Relaxed structures: Ni4AuZn3

One point defect at a time was put into Ni4AuZn3: Au-on-Zn antisite (site 2 of 3); Ni-on-Zn antisite (site 3 of 3). The perfect cell has 32 atoms. Its lattice was held, and the atoms relaxed.

Ni4AuZn3 (Pmma), relaxed in r2SCAN:
{"group": "Pmma", "cell": {"a": 8.351, "b": 5.466, "c": 4.288}, "sites": [["Au", "2c", 0, 0, 0.5], ["Ni", "4g", 0, 0.2646, 0], ["Ni", "4k", 0.25, 0.2624, 0.3814], ["Zn", "2d", 0, 0.5, 0.5], ["Zn", "2e", 0.25, 0, 0.9041], ["Zn", "2f", 0.25, 0.5, 0.8936]]}

Ni4AuZn3 (Pmma), relaxed in PBEsol:
{"group": "Pmma", "cell": {"a": 8.336, "b": 5.407, "c": 4.294}, "sites": [["Au", "2c", 0, 0, 0.5], ["Ni", "4g", 0, 0.2633, 0], ["Ni", "4k", 0.25, 0.2612, 0.3747], ["Zn", "2d", 0, 0.5, 0.5], ["Zn", "2e", 0.25, 0, 0.8969], ["Zn", "2f", 0.25, 0.5, 0.8872]]}

Ni4AuZn3 (Pmma), relaxed in r2SCAN+rVV10:
{"group": "Pmma", "cell": {"a": 8.32, "b": 5.438, "c": 4.274}, "sites": [["Au", "2c", 0, 0, 0.5], ["Ni", "4g", 0, 0.2643, 0], ["Ni", "4k", 0.25, 0.2621, 0.3805], ["Zn", "2d", 0, 0.5, 0.5], ["Zn", "2e", 0.25, 0, 0.903], ["Zn", "2f", 0.25, 0.5, 0.8923]]}

A neutral Au-on-Zn antisite (site 2 of 3) in Ni4AuZn3 (Pmma), 32-atom cell, relaxed in r2SCAN:
{"group": "Amm2", "cell": {"a": 8.351, "b": 10.932, "c": 8.576}, "sites": [["Au", "2b", 0.5, 0, 0.4565], ["Au", "4c", 0.2438, 0, 0.2464], ["Au", "4c", 0.2514, 0, 0.7479], ["Ni", "4d", 0, 0.1308, 0.8063], ["Ni", "4d", 0, 0.1329, 0.3119], ["Ni", "4e", 0.5, 0.1283, 0.1871], ["Ni", "4e", 0.5, 0.1375, 0.7025], ["Ni", "8f", 0.2421, 0.1344, 0.5008], ["Ni", "8f", 0.2512, 0.1321, 0.9969], ["Zn", "2a", 0, 0, 0.0445], ["Zn", "2a", 0, 0, 0.5492], ["Zn", "2b", 0.5, 0, 0.9502], ["Zn", "4d", 0, 0.2461, 0.0535], ["Zn", "4e", 0.5, 0.2468, 0.4501], ["Zn", "8f", 0.2497, 0.2484, 0.2492]]}

A neutral Au-on-Zn antisite (site 2 of 3) in Ni4AuZn3 (Pmma), 32-atom cell, relaxed in PBEsol:
{"group": "Amm2", "cell": {"a": 8.336, "b": 10.814, "c": 8.589}, "sites": [["Au", "2b", 0.5, 0, 0.4526], ["Au", "4c", 0.2443, 0, 0.2468], ["Au", "4c", 0.2515, 0, 0.7479], ["Ni", "4d", 0, 0.1299, 0.8101], ["Ni", "4d", 0, 0.1322, 0.315], ["Ni", "4e", 0.5, 0.128, 0.1843], ["Ni", "4e", 0.5, 0.1367, 0.698], ["Ni", "8f", 0.2427, 0.1338, 0.5006], ["Ni", "8f", 0.2509, 0.1313, 0.9972], ["Zn", "2a", 0, 0, 0.0488], ["Zn", "2a", 0, 0, 0.5527], ["Zn", "2b", 0.5, 0, 0.9467], ["Zn", "4d", 0, 0.2465, 0.0567], ["Zn", "4e", 0.5, 0.2474, 0.4465], ["Zn", "8f", 0.2495, 0.2486, 0.2493]]}

A neutral Au-on-Zn antisite (site 2 of 3) in Ni4AuZn3 (Pmma), 32-atom cell, relaxed in r2SCAN+rVV10:
{"group": "Amm2", "cell": {"a": 8.32, "b": 10.876, "c": 8.549}, "sites": [["Au", "2b", 0.5, 0, 0.456], ["Au", "4c", 0.2439, 0, 0.2466], ["Au", "4c", 0.2515, 0, 0.7478], ["Ni", "4d", 0, 0.1306, 0.8068], ["Ni", "4d", 0, 0.1328, 0.3124], ["Ni", "4e", 0.5, 0.1282, 0.1867], ["Ni", "4e", 0.5, 0.1374, 0.7019], ["Ni", "8f", 0.2422, 0.1344, 0.5008], ["Ni", "8f", 0.2512, 0.1319, 0.9969], ["Zn", "2a", 0, 0, 0.0452], ["Zn", "2a", 0, 0, 0.5497], ["Zn", "2b", 0.5, 0, 0.9496], ["Zn", "4d", 0, 0.2461, 0.0542], ["Zn", "4e", 0.5, 0.2469, 0.4495], ["Zn", "8f", 0.2497, 0.2484, 0.2492]]}

A neutral Ni-on-Zn antisite (site 3 of 3) in Ni4AuZn3 (Pmma), 32-atom cell, relaxed in r2SCAN:
{"group": "Amm2", "cell": {"a": 8.351, "b": 10.932, "c": 8.576}, "sites": [["Au", "8f", 0.2507, 0.2498, 0.5004], ["Ni", "2b", 0.5, 0, 0.1936], ["Ni", "4d", 0, 0.1188, 0.0594], ["Ni", "4d", 0, 0.1189, 0.56], ["Ni", "4e", 0.5, 0.1172, 0.4378], ["Ni", "4e", 0.5, 0.1186, 0.9377], ["Ni", "8f", 0.2503, 0.1176, 0.7509], ["Ni", "8f", 0.2506, 0.1164, 0.2508], ["Zn", "2a", 0, 0, 0.3037], ["Zn", "2a", 0, 0, 0.8045], ["Zn", "2b", 0.5, 0, 0.6948], ["Zn", "4c", 0.2504, 0, 0.5005], ["Zn", "4c", 0.2544, 0, 0.0034], ["Zn", "4d", 0, 0.2496, 0.2985], ["Zn", "4e", 0.5, 0.244, 0.2002]]}

A neutral Ni-on-Zn antisite (site 3 of 3) in Ni4AuZn3 (Pmma), 32-atom cell, relaxed in PBEsol:
{"group": "Amm2", "cell": {"a": 8.336, "b": 10.814, "c": 8.589}, "sites": [["Au", "8f", 0.2506, 0.2498, 0.5004], ["Ni", "2b", 0.5, 0, 0.1905], ["Ni", "4d", 0, 0.1194, 0.0629], ["Ni", "4d", 0, 0.1194, 0.5635], ["Ni", "4e", 0.5, 0.1179, 0.4345], ["Ni", "4e", 0.5, 0.1193, 0.9344], ["Ni", "8f", 0.2503, 0.1183, 0.7508], ["Ni", "8f", 0.2506, 0.1171, 0.2507], ["Zn", "2a", 0, 0, 0.307], ["Zn", "2a", 0, 0, 0.8079], ["Zn", "2b", 0.5, 0, 0.6916], ["Zn", "4c", 0.2504, 0, 0.5005], ["Zn", "4c", 0.2545, 0, 0.0033], ["Zn", "4d", 0, 0.2496, 0.3021], ["Zn", "4e", 0.5, 0.2441, 0.1965]]}

A neutral Ni-on-Zn antisite (site 3 of 3) in Ni4AuZn3 (Pmma), 32-atom cell, relaxed in r2SCAN+rVV10:
{"group": "Amm2", "cell": {"a": 8.32, "b": 10.876, "c": 8.549}, "sites": [["Au", "8f", 0.2507, 0.2498, 0.5004], ["Ni", "2b", 0.5, 0, 0.193], ["Ni", "4d", 0, 0.119, 0.0599], ["Ni", "4d", 0, 0.1191, 0.5605], ["Ni", "4e", 0.5, 0.1173, 0.4373], ["Ni", "4e", 0.5, 0.1186, 0.9373], ["Ni", "8f", 0.2503, 0.1177, 0.7508], ["Ni", "8f", 0.2506, 0.1166, 0.2508], ["Zn", "2a", 0, 0, 0.3045], ["Zn", "2a", 0, 0, 0.8052], ["Zn", "2b", 0.5, 0, 0.694], ["Zn", "4c", 0.2504, 0, 0.5005], ["Zn", "4c", 0.2543, 0, 0.0033], ["Zn", "4d", 0, 0.2496, 0.2991], ["Zn", "4e", 0.5, 0.2442, 0.1996]]}
